Crystal record: NiCu4 (R-3m)

The starting structure is that of Cu (Fm-3m), with 1/5 of the Cu replaced by Ni in one ordered arrangement.

The geometry is from PBEsol (Quantum ESPRESSO, 45 Ry cutoff) under symmetry constraints. Values from the machine-learned potential MACE-MPA-0 follow a separate relaxation.

Computing times, on virtual CPUs of a shared server
Method | k-points | One run
PBEsol (Quantum ESPRESSO) | 17×17×17 | 4.2 min on 16 CPUs
MACE-MPA-0 | n/a | under 1 s on 1 CPU
One run is the wall time to compute the 5-atom cell from scratch, at fixed geometry with those k-points, plus any analysis of its bands, orbitals and charges, which differs between methods.

The properties listed below are for a state with no moment on Ni. The density of states is a broadened average over interpolated bands, and can be 20% or more from the value at the Fermi level itself. The k-mesh alone can make changes of about 3% in the density of states, so its trend here is hardly resolved.

data_NiCu4
_symmetry_space_group_name_H-M 'R-3m'
_symmetry_Int_Tables_number 166
_cell_length_a 2.496
_cell_length_b 2.496
_cell_length_c 30.717
_cell_angle_alpha 90
_cell_angle_beta 90
_cell_angle_gamma 120
loop_
_atom_site_label
_atom_site_fract_x
_atom_site_fract_y
_atom_site_fract_z
Ni1 0 0 0
Cu1 0 0 0.399
Cu2 0 0 0.2004

At 0 K, MACE-MPA-0 finds no imaginary vibration in a supercell of 80 atoms.

Property | Method and value
Formation energy (eV/atom) | PBEsol gives 0.001, MACE-MPA-0 gives 0.004
Volume per atom (Å³) | PBEsol gives 11.04, MACE-MPA-0 gives 11.76
Bulk modulus (GPa) | MACE-MPA-0 gives 142
Density of states at E_F (states/eV per atom) | PBEsol gives 0.47

It has no band gap in PBEsol, and the states at the Fermi level are mainly Ni d and Cu d.